Computed properties of ScAuS2 (P3m1)

This crystal was modelled from ScAuS2 (R-3m; itself a constructed crystal) by relaxing it anew from a structure of space group P3m1.

HSE06: hybrid DFT (VASP), gave the structure
r2SCAN: meta-GGA DFT (VASP), relaxed for itself
RPA@r2SCAN: random-phase approximation (VASP), at the HSE06 geometry

Computing times, on virtual CPUs of a shared Intel Xeon server
Method | k-points | One run
HSE06 (VASP) | 7×7×4 | not given
r2SCAN (VASP) | 8×8×4 | not given
rSCAN (GPAW) | 8×8×4 | 81 s on 2 CPUs
r2SCANh (VASP) | 5×5×3 | not given
RPA@r2SCAN (VASP) | n/a | not given
One run is the wall time to compute the 4-atom cell from scratch, at fixed geometry with those k-points, plus any analysis of its bands, orbitals and charges, which differs between methods. Semilocal runs correct the energies, forces and stresses of HSE06 (VASP) and r2SCANh (VASP) for a coarse k-mesh, and a single run's time leaves them out. The RPA's time for a cell covers about twenty starts of its program, on the primitive cell and several k-meshes, which count as one run.

A machine-learned potential finds that this structure, once disturbed, distorts and gains at least 129 meV per atom. The formation energy's elemental references include the S8 molecule. The RPA's numerical error is about 5 meV per atom in a crystal with a clear gap and 15 in one without, or at times three times that, so it doesn't resolve smaller differences.

data_ScAuS2
_symmetry_space_group_name_H-M 'P3m1'
_symmetry_Int_Tables_number 156
_cell_length_a 3.795
_cell_length_b 3.795
_cell_length_c 6.647
_cell_angle_alpha 90
_cell_angle_beta 90
_cell_angle_gamma 120
loop_
_atom_site_label
_atom_site_fract_x
_atom_site_fract_y
_atom_site_fract_z
S1 0 0 0.6462
S2 0.6667 0.3333 0.2299
Sc1 0.3333 0.6667 0.4458
Au1 0 0 0.997

Property | HSE06 | r2SCAN | RPA@r2SCAN
Band gap (eV) | 2.26 | 1.50 | n/a
Formation energy (eV/atom) | −1.214 | −1.245 | −1.262
Volume per atom (Å³) | 20.72 | 20.69 | n/a
Harmonic-mean electron mass (m_e) | n/a | 0.847 | n/a

In HSE06 the valence edge is mainly S p and Au d.

At 0 K, PBEsol in the program Quantum ESPRESSO finds it unstable, with imaginary vibration at the zone centre (down to 46i cm⁻¹). In HSE06 another structure, of space group R-3m, lies 165 meV/atom lower. In RPA@r2SCAN (VASP), at the HSE06 geometry, another structure, of space group R-3m, lies 141 meV/atom lower.